Relaxed structures: In2NI

In In2NI, every I atom was replaced by Cl or Br. Each began in the structure of In2NI, and the atoms and the lattice relaxed within its symmetry.

In2NBr (R3m), held on the lattice of In2NI, relaxed in PBE+D3(BJ) (VASP):
{"group": "R3m", "cell": {"a": 3.692, "c": 26.27}, "sites": [["Br", "3a", 0, 0, 0.1552], ["In", "3a", 0, 0, 0.0311], ["In", "3a", 0, 0, 0.8995], ["N", "3a", 0, 0, 0.3565]]}
